Pb2Cd2SnSe5 (R-3m)

The starting structure is that of Pb4SnTe5 (R-3m), with half of the Pb replaced by Cd and Te replaced by Se in one ordered arrangement.

How was it computed?
We optimised the atoms and lattice with plane-wave HSE06 in our DFT code, keeping the symmetry. For comparison we relaxed it with r2SCAN (our DFT code) and the machine-learned potential PET-OMAD-S.

Computing times, on virtual CPUs of a shared AMD EPYC server
Method | k-points | One run
HSE06 (our DFT code) | 7×7×7 | 40 s on 16 CPUs
HSE06 (VASP) | 4×4×4 | not given
r2SCAN (our DFT code) | 7×7×7 | 2.3 min on 2 CPUs
mBEEF (VASP) | 7×7×7 | not given
LAK (VASP) | 7×7×7 | not given
HSEsol (our DFT code) | 4×4×4 | 51 s on 4 CPUs
PET-OMAD-S | n/a | under 1 s on 1 CPU
One run is the wall time to compute the 10-atom cell from scratch, at fixed geometry with those k-points, plus any analysis of its bands, orbitals and charges, which differs between methods. Semilocal runs correct the energies, forces and stresses of HSE06 (VASP) for a coarse k-mesh, and a single run's time leaves them out.

Spin-orbit coupling is left out of the properties listed below, though the crystal holds Pb.

Where are the atoms?
The crystal is trigonal (R-3m). Its primitive cell in fractional coordinates:
a, b, c = 4.217, 4.217, 17.267 Å; α, β, γ = 97.01°, 97.01°, 60°
Se 0.299 0.299 0.897
Se 0.5 0.5 0.5
Se 0.9057 0.9057 0.7172
Se 0.701 0.701 0.103
Se 0.0943 0.0943 0.2828
Cd 0.3979 0.3979 0.1937
Cd 0.6021 0.6021 0.8063
Sn 0 0 0
Pb 0.7975 0.7975 0.3926
Pb 0.2025 0.2025 0.6074

What does the calculation predict?
Property | HSE06 | r2SCAN | PET-OMAD-S
Band gap (eV) | 0.85 | 0.61 | n/a
Formation energy (eV/atom) | −0.556 | −0.607 | −0.490
Volume per atom (Å³) | 26.33 | 26.36 | 25.45
Bulk modulus (GPa) | n/a | n/a | 56
Harmonic-mean electron mass (m_e) | n/a | 0.191 | n/a

In HSE06 the gap is indirect; the valence edge is mainly Se p; the conduction edge is mainly Cd s, Pb p and Sn p. PBEsol in our DFT code disagrees on the band gap, giving 0.27 eV. LDA in the program VASP disagrees on the band gap, giving 0.29 eV.

What is known of its stability?
At 0 K, PBEsol in our DFT code finds no imaginary vibration at the zone centre.